Computed properties of Mg3Zn2SSeTe3 (Cm)

Mg3Zn2SSeTe3 was modelled from Zn5SSeTe3 (Cm; itself made from ZnTe by substitution) by replacing 60% of the Zn by Mg in an ordered pattern.

How was it computed?
Our DFT code relaxed the cell in r2SCAN, with our DFT code's soft PAW datasets, plane waves to 500 eV, Gaussian smearing of 0.02 eV. That geometry also served for G0W0@PBEsol (VASP).

Computing times, on virtual CPUs of a shared Intel Xeon server
Method | k-points | One run
r2SCAN (our DFT code) | 6×6×6 | 2.7 min on 2 CPUs
SCAN+rVV10 (VASP) | 6×6×6 | not given
mBJ (VASP) | 6×6×6 | not given
M08-SO (VASP) | 3×3×3 | not given
HSE06 (VASP) | 3×3×3 | not given
G0W0@PBEsol (VASP) | 3×3×3 | not given
evGW@r2SCAN (VASP) | 2×2×2 | not given
One run is the wall time to compute the 10-atom cell from scratch, at fixed geometry with those k-points, plus any analysis of its bands, orbitals and charges, which differs between methods.

The G0W0@PBEsol gap is rough, as its basis and k-mesh aren't fully converged. Spin-orbit coupling is left out of the properties listed below, though the crystal holds Te. The formation energy's elemental references include the S8 molecule.

Where are the atoms?
The crystal is monoclinic (Cm). Its primitive cell in POSCAR format:
Mg3Zn2SSeTe3
1.0
0 -4.2684 0
-7.1968 2.1342 0.0682
-1.875 2.1342 -9.0651
S Mg Zn Se Te
1 3 2 1 3
Direct
0.1895 0.3537 0.0254
0.1948 0.1277 0.262
0.7909 0.8886 0.6931
0.3821 0.6614 0.1028
0.0122 0.4979 0.5266
0.6084 0.3149 0.902
0.6011 0.5388 0.6635
0.8059 0.1697 0.442
0.4111 0.9602 0.862
0.004 0.7373 0.2707

What does the calculation predict?
Method | Band gap (eV) | Formation energy (eV/atom) | Volume per atom (Å³) | Mean static permittivity
r2SCAN | 1.80 | −0.968 | 27.90 | 8.7
G0W0@PBEsol | 2.37 | n/a | n/a | n/a

In r2SCAN the valence edge is mainly Te p. evGW@r2SCAN tends to overestimate gaps. The self-consistent evGW@r2SCAN in the program VASP gives a band gap of 3.08 eV. M08-SO typically makes a semiconductor's gap 1.7 eV too wide. The hybrid M08-SO in the program VASP disagrees on the band gap, giving 3.70 eV. LDA in the program GPAW disagrees on the band gap, giving 1.07 eV.

What is known of its stability?
At 0 K, r2SCAN finds no imaginary vibration at the zone centre. Its r2SCAN energy of mixing from Zn5SSeTe3 and Mg5SSeTe3 in the Cm structure is +44 meV/atom.